Relaxed structures: InGe2Te3

Biaxial strain was applied to InGe2Te3 in the (001) plane. Positive strain is tensile. Indices refer to the conventional cell of the ordered crystal (Immm). The atoms and the rest of the lattice relaxed, so that the only stress is the imposed one.

InGe2Te3 (Immm), unstable to distortion according to a learned potential, relaxed in PBEsol:
{"group": "Immm", "cell": {"a": 4.228, "b": 5.952, "c": 12.829}, "sites": [["Ge", "4i", 0, 0, 0.3341], ["In", "2a", 0, 0, 0], ["Te", "2d", 0, 0.5, 0], ["Te", "4j", 0, 0.5, 0.3246]]}

InGe2Te3 (Immm), -1.5% biaxial strain in the (001) plane, relaxed in r2SCAN:
{"group": "Immm", "cell": {"a": 4.223, "b": 5.917, "c": 13.19}, "sites": [["Ge", "4i", 0, 0, 0.3315], ["In", "2a", 0, 0, 0], ["Te", "2d", 0, 0.5, 0], ["Te", "4j", 0, 0.5, 0.324]]}

InGe2Te3 (Immm), -1.5% biaxial strain in the (001) plane, relaxed in PBEsol:
{"group": "Immm", "cell": {"a": 4.164, "b": 5.862, "c": 13.024}, "sites": [["Ge", "4i", 0, 0, 0.3333], ["In", "2a", 0, 0, 0], ["Te", "2d", 0, 0.5, 0], ["Te", "4j", 0, 0.5, 0.3237]]}

InGe2Te3 (Immm), +1.5% biaxial strain in the (001) plane, relaxed in r2SCAN:
{"group": "Immm", "cell": {"a": 4.352, "b": 6.097, "c": 12.822}, "sites": [["Ge", "4i", 0, 0, 0.3334], ["In", "2a", 0, 0, 0], ["Te", "2d", 0, 0.5, 0], ["Te", "4j", 0, 0.5, 0.3259]]}

InGe2Te3 (Immm), +1.5% biaxial strain in the (001) plane, relaxed in PBEsol:
{"group": "Immm", "cell": {"a": 4.291, "b": 6.041, "c": 12.667}, "sites": [["Ge", "4i", 0, 0, 0.3345], ["In", "2a", 0, 0, 0], ["Te", "2d", 0, 0.5, 0], ["Te", "4j", 0, 0.5, 0.3252]]}

InGe2Te3 (Immm), +3% biaxial strain in the (001) plane, relaxed in r2SCAN:
{"group": "Immm", "cell": {"a": 4.416, "b": 6.187, "c": 12.667}, "sites": [["Ge", "4i", 0, 0, 0.3339], ["In", "2a", 0, 0, 0], ["Te", "2d", 0, 0.5, 0], ["Te", "4j", 0, 0.5, 0.3262]]}

InGe2Te3 (Immm), +3% biaxial strain in the (001) plane, relaxed in PBEsol:
{"group": "Immm", "cell": {"a": 4.355, "b": 6.13, "c": 12.495}, "sites": [["Ge", "4i", 0, 0, 0.3349], ["In", "2a", 0, 0, 0], ["Te", "2d", 0, 0.5, 0], ["Te", "4j", 0, 0.5, 0.3255]]}

InGe2Te3 (Immm), +3% biaxial strain in the (001) plane, other dimensions held, relaxed in r2SCAN:
{"group": "Immm", "cell": {"a": 4.416, "b": 6.187, "c": 12.999}, "sites": [["Ge", "4i", 0, 0, 0.3322], ["In", "2a", 0, 0, 0], ["Te", "2d", 0, 0.5, 0], ["Te", "4j", 0, 0.5, 0.3252]]}

InGe2Te3 (Immm), +3% biaxial strain in the (001) plane, other dimensions held, relaxed in PBEsol:
{"group": "Immm", "cell": {"a": 4.355, "b": 6.13, "c": 12.829}, "sites": [["Ge", "4i", 0, 0, 0.3337], ["In", "2a", 0, 0, 0], ["Te", "2d", 0, 0.5, 0], ["Te", "4j", 0, 0.5, 0.3247]]}
